Relaxed structures: CaZn2Bi2

Films of CaZn2Bi2 were cut with (11-20) or (10-11) faces. Each has the bulk's composition, and bare surfaces. Indices refer to the conventional cell of the ordered crystal (P-3m1). The in-plane lattice was held at the bulk's, and all atoms relaxed.

The (11-20) surface of CaZn2Bi2 (P-3m1), 9.1 Å film, relaxed in r2SCAN:
20
Lattice="7.592 0 0 0 7.9058 0 0 0 19.8033" pbc="T T F"
Bi 2.041 1.38 6.147
Bi 5.551 6.526 6.147
Ca 0 3.953 6.83
Zn 4.635 1.083 6.976
Zn 2.957 6.823 6.976
Ca 0 0 8.411
Zn 2.774 2.599 8.525
Zn 4.818 5.307 8.525
Bi 5.672 2.667 8.92
Bi 1.92 5.239 8.92
Bi 1.92 1.286 10.883
Bi 5.672 6.62 10.883
Zn 4.818 1.354 11.278
Zn 2.774 6.552 11.278
Ca 0 3.953 11.392
Zn 2.957 2.87 12.828
Zn 4.635 5.036 12.828
Ca 0 0 12.973
Bi 5.551 2.573 13.656
Bi 2.041 5.332 13.656

The (11-20) surface of CaZn2Bi2 (P-3m1), 9.1 Å film, relaxed in PBEsol:
20
Lattice="7.4889 0 0 0 7.8558 0 0 0 19.8033" pbc="T T F"
Bi 2.013 1.37 6.146
Bi 5.476 6.485 6.146
Ca 0 3.928 6.856
Zn 4.59 1.079 7.008
Zn 2.898 6.777 7.008
Ca 0 0 8.391
Zn 2.745 2.592 8.512
Zn 4.744 5.264 8.512
Bi 5.616 2.652 8.961
Bi 1.873 5.204 8.961
Bi 1.873 1.276 10.842
Bi 5.616 6.58 10.842
Zn 4.744 1.336 11.291
Zn 2.745 6.519 11.291
Ca 0 3.928 11.413
Zn 2.898 2.849 12.795
Zn 4.59 5.007 12.795
Ca 0 0 12.947
Bi 5.476 2.558 13.658
Bi 2.013 5.298 13.658
